Computed properties of KZnInCl6 (P312)

This crystal was built from CsZnInCl6 (P312) by replacing Cs by K.

How was it computed?
We optimised the atoms and lattice with plane-wave PBEsol in GPAW, keeping the symmetry. We then ran G0W0@r2SCAN (VASP) on the result. For comparison we relaxed it with the machine-learned potential SevenNet-0 and r2SCAN (GPAW).

Computing times, on virtual CPUs of a shared Intel Xeon server
Method | k-points | One run
PBEsol (GPAW) | 5×5×3 | 1.9 min on 2 CPUs
r2SCAN (GPAW) | 5×5×3 | 6.3 min on 2 CPUs
DD-r2SCANH (VASP) | 3×3×2 | not given
HSE06 (VASP) | 4×4×3 | not given
G0W0@r2SCAN (VASP) | 3×3×2 | not given
evGW0@r2SCAN (VASP) | 2×2×2 | not given
G0W0+BSE (VASP) | 4×4×3 | not given
SevenNet-0 | n/a | under 1 s on 1 CPU
One run is the wall time to compute the 9-atom cell from scratch, at fixed geometry with those k-points, plus any analysis of its bands, orbitals and charges, which differs between methods. One run of DD-r2SCANH (VASP) leaves out the run for its permittivity. Semilocal runs correct the energies, forces and stresses of HSE06 (VASP) for a coarse k-mesh, and a single run's time leaves them out. The time of a method with +BSE in its name includes its semilocal bands and screening, but not the run whose gap it borrows.

The G0W0@r2SCAN gap is rough, as its basis and k-mesh aren't fully converged.

Where are the atoms?
Trigonal, P312 (No. 149), with a = 6.424 Å, c = 6.876 Å
Cl 6l (0.0085, 0.3732, 0.293)
Zn 1d (1/3, 2/3, 1/2)
In 1f (2/3, 1/3, 1/2)
K 1a (0, 0, 0)

K has 6 Cl at 3.11 Å; Zn has 6 Cl at 2.45 Å; In has 6 Cl at 2.52 Å.

What does the calculation predict?
Property | Method and value
Band gap (eV) | PBEsol gives 3.69, G0W0@r2SCAN gives 6.50, r2SCAN gives 4.34
Formation energy (eV/atom) | PBEsol gives −1.388, SevenNet-0 gives −1.410, r2SCAN gives −1.592
Volume per atom (Å³) | PBEsol gives 27.30, SevenNet-0 gives 29.11, r2SCAN gives 27.65
Bulk modulus (GPa) | PBEsol gives 20, SevenNet-0 gives 16, r2SCAN gives 21
Harmonic-mean electron mass (m_e) | PBEsol gives 0.633, r2SCAN gives 0.718
Harmonic-mean hole mass (m_e) | r2SCAN gives 2.41

In PBEsol the gap is nearly direct; the valence edge is mainly Cl p; the conduction edge is mainly In s and Cl p. The self-consistent evGW0@r2SCAN in the program VASP gives a band gap of 6.88 eV. Excitons were added by the Bethe-Salpeter equation (G0W0+BSE, in VASP), on PBEsol bands moved rigidly to the gap of G0W0@r2SCAN. In tests, such excitons' binding energies lay up to 35% above those of published calculations. The ions are held still. In a polar crystal their screening weakens the real binding, at times severalfold if it is well under 1 eV. The equation's k-mesh and limited bands can put its refractive index 5% off, or 10% near the absorption edge. Too narrow a borrowed gap puts the excitons too low by as much, and an index too high. In G0W0+BSE, the lowest direct exciton's binding energy is 1.26 eV, the lowest bright exciton's energy is 5.55 eV and the mean refractive index at 589 nm is 1.78. The binding energy counts from the smallest direct gap, and that exciton is dark or weak.

What is known of its stability?
At 0 K, PBEsol finds no imaginary vibration at the zone centre.